CuPdP (F-43m)

The starting structure is a calculated one from the Alexandria database (agm001237624).

The geometry is from r2SCAN (our DFT code, 500 eV cutoff) under symmetry constraints. Values from the hybrid HSE06 (our DFT code) follow a separate relaxation.

Computing times, on virtual CPUs of a shared Intel Xeon server
Method | k-points | One run
r2SCAN (our DFT code) | 11×11×11 | 43 s on 1 CPU
rMS-RPBEl (VASP) | 11×11×11 | not given
SCAN (GPAW) | 11×11×11 | not given
HSE06 (our DFT code) | 9×9×9 | 76 s on 2 CPUs
HSE12s (our DFT code) | 9×9×9 | 77 s on 2 CPUs
RPA@r2SCAN (VASP) | n/a | not given
PBEsol+DMFT (w2dynamics) | 18×18×18 | not given
One run is the wall time to compute the 3-atom cell from scratch, at fixed geometry with those k-points, plus any analysis of its bands, orbitals and charges, which differs between methods. The RPA's time for a cell covers about twenty starts of its program, on the primitive cell and several k-meshes, which count as one run. DMFT's k-points and times are for primitive cells, which can have fewer atoms, and one run covers its bands and all the iterations of its loop.

The formation energy's elemental references include orthorhombic P. The plasma energy is the unscreened one, from the bands' slopes on the Fermi surface, which was sampled on a fine grid of its own, and not on the k-mesh. It is not the plasmon's energy, which is shifted by transitions between bands. Among metals that have been measured, Drude fits to optical data mostly come within 10% of such values for simple and noble metals. They are up to about 40% lower for transition metals and their compounds, and lower still for strongly correlated ones. The resistivity is only the part that phonons cause in a perfect, ordered crystal, by the Boltzmann equation with harmonic phonons and no thermal expansion. ABINIT's is scaled to our DFT code's PBEsol plasma energy. In tests, half of 74 compounds measured 1.1 to 2 times r2SCAN's value, or 1.2 to 2.1 times PBEsol's, in part from their defects. A quarter measured more, carbides often several times as much, and a few about a third less than was computed. HSE06 tends to make a metal's bands too wide and its moments too large, so a GGA is often nearer to measurement.

The crystal is cubic (F-43m). Its primitive cell in POSCAR format:
CuPdP
1.0
0 2.7914 2.7914
2.7914 0 2.7914
2.7914 2.7914 0
P Cu Pd
1 1 1
Direct
0.75 0.75 0.75
0.5 0.5 0.5
0 0 0

Property | r2SCAN | HSE06
Formation energy (eV/atom) | −0.236 | −0.267
Volume per atom (Å³) | 14.50 | 14.57
Resistivity from phonons at 300 K (mean over directions), in μΩ cm | 17.3 | n/a
Drude plasma energy (mean over directions), in eV | 7.59 | n/a

It has no band gap in r2SCAN, and the states at the Fermi level are mainly P p and Pd d. It has none in HSE06 or HSE12s either. Dynamical mean-field theory (PBEsol+DMFT in w2dynamics; U = 5.1 eV and J = 0.7 eV on Pd d; a static U of 2 eV on P p) describes the paramagnet at 600 K. Such results depend on U and J, and some true Mott insulators stay metals. The paramagnet is a Fermi liquid. It has a mass enhancement of 1.0 and no large unscreened d moment.

At 0 K, r2SCAN finds no imaginary vibration in a supercell of 192 atoms. The RPA's numerical error is about 5 meV per atom in a crystal with a clear gap and 15 in one without, or at times three times that, so it doesn't resolve smaller differences. In RPA@r2SCAN (VASP), at the r2SCAN geometry, this crystal's formation energy from the elements is −0.158 eV/atom.